Relaxed structures: Al6P3AsSb2

In Al6P3AsSb2, one Al atom in 18 (site 4 of 6) was replaced by Si, Ge or Hg. All runs used one cell of 36 atoms, in which the atoms and the lattice relaxed.

Si substituting for Al (site 4 of 6) in Al6P3AsSb2 (P3m1), 1 in 18, spin-polarized, relaxed in r2SCAN (VASP):
{"group": "P31m", "cell": {"a": 7.017, "c": 19.934}, "sites": [["Al", "1a", 0, 0, 0.0192], ["Al", "1a", 0, 0, 0.3358], ["Al", "2b", "1/3", "2/3", 0.0174], ["Al", "2b", "1/3", "2/3", 0.337], ["Al", "2b", "1/3", "2/3", 0.6404], ["Al", "3c", 0, 0.666, 0.1822], ["Al", "3c", 0, 0.6666, 0.4903], ["Al", "3c", 0, 0.6693, 0.8303], ["As", "3c", 0, 0.6656, 0.0574], ["P", "1a", 0, 0, 0.2162], ["P", "1a", 0, 0, 0.5286], ["P", "2b", "1/3", "2/3", 0.2171], ["P", "2b", "1/3", "2/3", 0.5236], ["P", "3c", 0, 0.6687, 0.3716], ["Sb", "1a", 0, 0, 0.8851], ["Sb", "2b", "1/3", "2/3", 0.8827], ["Sb", "3c", 0, 0.6684, 0.6963], ["Si", "1a", 0, 0, 0.644]]}

Si substituting for Al (site 4 of 6) in Al6P3AsSb2 (P3m1), 1 in 18, spin-polarized, relaxed in PBEsol (VASP):
{"group": "P31m", "cell": {"a": 7.012, "c": 19.881}, "sites": [["Al", "1a", 0, 0, 0.0201], ["Al", "1a", 0, 0, 0.3358], ["Al", "2b", "1/3", "2/3", 0.0175], ["Al", "2b", "1/3", "2/3", 0.3376], ["Al", "2b", "1/3", "2/3", 0.6395], ["Al", "3c", 0, 0.6657, 0.183], ["Al", "3c", 0, 0.6671, 0.4902], ["Al", "3c", 0, 0.6699, 0.8302], ["As", "3c", 0, 0.6652, 0.0578], ["P", "1a", 0, 0, 0.216], ["P", "1a", 0, 0, 0.5282], ["P", "2b", "1/3", "2/3", 0.2174], ["P", "2b", "1/3", "2/3", 0.5224], ["P", "3c", 0, 0.6691, 0.3711], ["Sb", "1a", 0, 0, 0.8859], ["Sb", "2b", "1/3", "2/3", 0.8827], ["Sb", "3c", 0, 0.6683, 0.696], ["Si", "1a", 0, 0, 0.6439]]}

Ge substituting for Al (site 4 of 6) in Al6P3AsSb2 (P3m1), 1 in 18, spin-polarized, relaxed in r2SCAN (VASP):
{"group": "P31m", "cell": {"a": 7.008, "c": 20.089}, "sites": [["Al", "1a", 0, 0, 0.0177], ["Al", "1a", 0, 0, 0.3361], ["Al", "2b", "1/3", "2/3", 0.0182], ["Al", "2b", "1/3", "2/3", 0.3346], ["Al", "2b", "1/3", "2/3", 0.6418], ["Al", "3c", 0, 0.6658, 0.8318], ["Al", "3c", 0, 0.6665, 0.4886], ["Al", "3c", 0, 0.6673, 0.1811], ["As", "3c", 0, 0.667, 0.0576], ["Ge", "1a", 0, 0, 0.6446], ["P", "1a", 0, 0, 0.217], ["P", "1a", 0, 0, 0.5222], ["P", "2b", "1/3", "2/3", 0.216], ["P", "2b", "1/3", "2/3", 0.5246], ["P", "3c", 0, 0.6657, 0.3704], ["Sb", "1a", 0, 0, 0.8843], ["Sb", "2b", "1/3", "2/3", 0.8853], ["Sb", "3c", 0, 0.6613, 0.6993]]}

Ge substituting for Al (site 4 of 6) in Al6P3AsSb2 (P3m1), 1 in 18, spin-polarized, relaxed in PBEsol (VASP):
{"group": "P31m", "cell": {"a": 7.003, "c": 20.035}, "sites": [["Al", "1a", 0, 0, 0.6636], ["Al", "1a", 0, 0, 0.9821], ["Al", "2b", "1/3", "2/3", 0.3591], ["Al", "2b", "1/3", "2/3", 0.6649], ["Al", "2b", "1/3", "2/3", 0.9815], ["Al", "3c", 0, 0.3328, 0.8181], ["Al", "3c", 0, 0.3333, 0.5114], ["Al", "3c", 0, 0.3341, 0.1685], ["As", "3c", 0, 0.333, 0.942], ["Ge", "1a", 0, 0, 0.3554], ["P", "1a", 0, 0, 0.4772], ["P", "1a", 0, 0, 0.7829], ["P", "2b", "1/3", "2/3", 0.4765], ["P", "2b", "1/3", "2/3", 0.7838], ["P", "3c", 0, 0.3339, 0.6298], ["Sb", "1a", 0, 0, 0.1155], ["Sb", "2b", "1/3", "2/3", 0.1146], ["Sb", "3c", 0, 0.3389, 0.3011]]}

Hg substituting for Al (site 4 of 6) in Al6P3AsSb2 (P3m1), 1 in 18, spin-polarized, relaxed in r2SCAN (VASP):
{"group": "P31m", "cell": {"a": 6.981, "c": 20.279}, "sites": [["Al", "1a", 0, 0, 0.0169], ["Al", "1a", 0, 0, 0.3351], ["Al", "2b", "1/3", "2/3", 0.0195], ["Al", "2b", "1/3", "2/3", 0.333], ["Al", "2b", "1/3", "2/3", 0.6427], ["Al", "3c", 0, 0.6627, 0.8326], ["Al", "3c", 0, 0.6665, 0.4873], ["Al", "3c", 0, 0.6678, 0.1805], ["As", "3c", 0, 0.6681, 0.0584], ["Hg", "1a", 0, 0, 0.6385], ["P", "1a", 0, 0, 0.2169], ["P", "1a", 0, 0, 0.5166], ["P", "2b", "1/3", "2/3", 0.2153], ["P", "2b", "1/3", "2/3", 0.5255], ["P", "3c", 0, 0.6638, 0.3695], ["Sb", "1a", 0, 0, 0.8845], ["Sb", "2b", "1/3", "2/3", 0.8882], ["Sb", "3c", 0, 0.6551, 0.7026]]}

Hg substituting for Al (site 4 of 6) in Al6P3AsSb2 (P3m1), 1 in 18, spin-polarized, relaxed in PBEsol (VASP):
{"group": "P31m", "cell": {"a": 6.967, "c": 20.252}, "sites": [["Al", "1a", 0, 0, 0.6641], ["Al", "1a", 0, 0, 0.9831], ["Al", "2b", "1/3", "2/3", 0.3576], ["Al", "2b", "1/3", "2/3", 0.6668], ["Al", "2b", "1/3", "2/3", 0.9801], ["Al", "3c", 0, 0.3319, 0.8188], ["Al", "3c", 0, 0.334, 0.5127], ["Al", "3c", 0, 0.3376, 0.1683], ["As", "3c", 0, 0.3315, 0.9411], ["Hg", "1a", 0, 0, 0.3625], ["P", "1a", 0, 0, 0.484], ["P", "1a", 0, 0, 0.7824], ["P", "2b", "1/3", "2/3", 0.4749], ["P", "2b", "1/3", "2/3", 0.7846], ["P", "3c", 0, 0.3364, 0.6306], ["Sb", "1a", 0, 0, 0.1153], ["Sb", "2b", "1/3", "2/3", 0.1114], ["Sb", "3c", 0, 0.343, 0.2981]]}
